Crystal record: TiMo2WTe8 (Pmm2)

TiMo2WTe8 was built from TiMo2ReTe8 (Pmm2; itself made from MoTe2 by substitution) by replacing Re by W.

How was it computed?
rev-vdW-DF2: plane-wave DFT (VASP), gave the structure

Computing times, on virtual CPUs of a shared server
Method | k-points | One run
rev-vdW-DF2 (VASP) | 10×3×6 | 2.3 min on 12 CPUs
One run is the wall time to compute the 12-atom cell from scratch, at fixed geometry with those k-points, plus any analysis of its bands, orbitals and charges, which differs between methods.

The density of states is a broadened average over interpolated bands, and can be 20% or more from the value at the Fermi level itself.

Where are the atoms?
The crystal is orthorhombic, Pmm2 (No. 25), with a = 3.568 Å, b = 13.829 Å, c = 6.221 Å. Its sites are Ti 1b (0, 1/2, 0.685); Mo 1c (1/2, 0, 0.834), 1a (0, 0, 0.333); Te 2h (1/2, 0.3644, 0.832), 2h (1/2, 0.1302, 0.167), 2g (0, 0.3728, 0.332), 2g (0, 0.1297, 0.666); W 1d (1/2, 1/2, 0.154).

What does the calculation predict?
Property | rev-vdW-DF2
Formation energy (eV/atom) | −0.268
Volume per atom (Å³) | 25.58
Density of states within 0.4 eV of E_F (states/eV per atom) | 0.42

It has no band gap in rev-vdW-DF2, and the states at the Fermi level are mainly Te p, Ti d and W d.